Computed properties of PTaTe4 (Cmmm)

This crystal was derived from SbTaSe4 (Cmmm; itself made from VO2 by substitution) by replacing Se by Te, then replacing Sb by P.

Method
Structure relaxed by PBE in the program VASP. Relaxed separately: the machine-learned potential PET-OMat-S.

Computing times, on virtual CPUs of a shared server
Method | k-points | One run
PBE (VASP) | 5×5×9 | 84 s on 1 CPU
PET-OMat-S | n/a | under 1 s on 1 CPU
One run is the wall time to compute the 6-atom cell from scratch, at fixed geometry with those k-points, plus any analysis of its bands, orbitals and charges, which differs between methods.

A machine-learned potential finds that this structure, once disturbed, distorts and gains at least 135 meV per atom. The density of states is a broadened average over interpolated bands, and can be 20% or more from the value at the Fermi level itself. The formation energy's elemental references include orthorhombic P.

Structure
The crystal is orthorhombic (Cmmm). Its primitive cell in JSON:
{"lattice_angstrom": [[4.7363, -4.8148, 0.0], [4.7363, 4.8148, 0.0], [0.0, 0.0, 3.9194]], "species": ["Te", "Te", "Te", "Te", "P", "Ta"], "fractional": [[0.7041, 0.2959, 0.0], [0.2959, 0.7041, 0.0], [0.7939, 0.7939, 0.5], [0.2061, 0.2061, 0.5], [0.0, 0.0, 0.0], [0.5, 0.5, 0.5]]}

Properties
Property | Method and value
Formation energy (eV/atom) | PBE gives 0.135, PET-OMat-S gives 0.115
Volume per atom (Å³) | PBE gives 29.79, PET-OMat-S gives 29.82
Density of states at E_F (states/eV per atom) | PBE gives 0.42
Highest phonon at Γ (cm⁻¹) | PBE gives 190, PET-OMat-S gives 242

It has no band gap in PBE, and the states at the Fermi level are mainly Te p and Ta d.

Stability
At 0 K, PBE finds it unstable, with imaginary vibration at the zone centre (down to 91i cm⁻¹). In PBE it is unstable against its elements.